Relaxed structures: SnSi3

Films of SnSi3 with (11-20) faces were cut to different thicknesses. Hydrogen caps every broken bond. The in-plane lattice was held at the bulk's, and all atoms relaxed.

The (11-20) surface of SnSi3 (P3m1), 4.0 Å film, hydrogen-capped, relaxed in r2SCAN (VASP):
16
Lattice="6.6863 0 0 0 6.9714 0 0 0 17.7919" pbc="T T F"
H 6.656 2.554 6.446
H 3.216 6.382 6.734
H 6.556 6.623 6.677
H 3.56 2.905 6.764
Sn 0.427 3.457 7.833
Si 6.123 5.823 7.857
Si 3.009 3.541 7.998
Si 3.774 5.767 7.974
Si 3.009 0.055 9.794
Si 3.774 2.281 9.818
Si 6.123 2.338 9.935
Sn 0.427 6.942 9.959
H 3.56 6.391 11.028
H 3.216 2.897 11.058
H 6.556 3.137 11.115
H 6.656 6.039 11.346

The (11-20) surface of SnSi3 (P3m1), 6.0 Å film, hydrogen-capped, relaxed in r2SCAN (VASP):
20
Lattice="6.6863 0 0 0 6.9714 0 0 0 19.7996" pbc="T T F"
H 0.024 2.53 6.407
H 6.496 6.633 6.606
H 3.596 2.921 6.805
H 3.173 6.376 6.801
Sn 0.437 3.464 7.791
Si 6.118 5.825 7.8
Si 3.022 3.528 8.043
Si 3.771 5.773 8.03
Si 3.025 0.029 9.9
Si 3.78 2.295 9.9
Si 6.142 2.353 9.9
Sn 0.419 6.947 9.9
Si 3.022 3.528 11.756
Si 3.771 5.773 11.77
Sn 0.437 3.464 12.009
Si 6.118 5.825 12
H 3.596 2.921 12.995
H 3.173 6.376 12.999
H 6.496 6.633 13.193
H 0.024 2.53 13.392

The (11-20) surface of SnSi3 (P3m1), 8.0 Å film, hydrogen-capped, relaxed in r2SCAN (VASP):
24
Lattice="6.6863 0 0 0 6.9714 0 0 0 21.8073" pbc="T T F"
H 0.067 2.538 6.346
H 6.458 6.641 6.571
H 3.623 2.914 6.858
H 3.145 6.378 6.85
Sn 0.438 3.466 7.745
Si 6.114 5.822 7.768
Si 3.016 3.526 8.079
Si 3.773 5.77 8.063
Si 6.138 2.347 9.845
Si 3.036 0.016 9.948
Si 3.773 2.304 9.947
Sn 0.425 6.95 9.861
Sn 0.425 3.464 11.946
Si 3.036 3.502 11.86
Si 3.773 5.789 11.86
Si 6.138 5.832 11.962
Si 3.016 0.041 13.728
Si 3.773 2.285 13.744
Si 6.114 2.336 14.039
Sn 0.438 6.952 14.062
H 3.623 6.4 14.949
H 3.145 2.892 14.957
H 6.458 3.155 15.236
H 0.067 6.024 15.461
